Relaxed structures: WVC2

In WVC2, every V atom was replaced by Ti, Nb or Ta. Each began in the structure of WVC2, and the atoms and the lattice relaxed within its symmetry.

WVC2 (Pmm2), relaxed in PBEsol:
{"group": "Pmm2", "cell": {"a": 2.757, "b": 2.852, "c": 4.924}, "sites": [["C", "1a", 0, 0, 0.6734], ["C", "1b", 0, 0.5, 0.1605], ["V", "1c", 0.5, 0, 0.0021], ["W", "1d", 0.5, 0.5, 0.4974]]}

WNbC2 (Pmm2), relaxed in PBEsol:
{"group": "Pmm2", "cell": {"a": 2.843, "b": 2.955, "c": 5.137}, "sites": [["C", "1a", 0, 0, 0.6567], ["C", "1b", 0, 0.5, 0.1776], ["Nb", "1c", 0.5, 0, 0.0016], ["W", "1d", 0.5, 0.5, 0.4975]]}

WTaC2 (Pmm2), relaxed in PBEsol:
{"group": "Pmm2", "cell": {"a": 2.845, "b": 2.96, "c": 5.119}, "sites": [["C", "1a", 0, 0, 0.6585], ["C", "1b", 0, 0.5, 0.1752], ["Ta", "1c", 0.5, 0, 0.0013], ["W", "1d", 0.5, 0.5, 0.4984]]}

WNbC2 (Pmm2), held on the lattice of WVC2, relaxed in PBEsol:
{"group": "Pmm2", "cell": {"a": 2.757, "b": 2.852, "c": 4.924}, "sites": [["C", "1a", 0, 0, 0.6581], ["C", "1b", 0, 0.5, 0.1754], ["Nb", "1c", 0.5, 0, 0.0011], ["W", "1d", 0.5, 0.5, 0.4987]]}

WNbC2 (Pmm2), held on the lattice of WVC2, relaxed in r2SCAN:
{"group": "Pmm2", "cell": {"a": 2.762, "b": 2.871, "c": 4.965}, "sites": [["C", "1a", 0, 0, 0.6578], ["C", "1b", 0, 0.5, 0.1759], ["Nb", "1c", 0.5, 0, 0.0013], ["W", "1d", 0.5, 0.5, 0.4983]]}
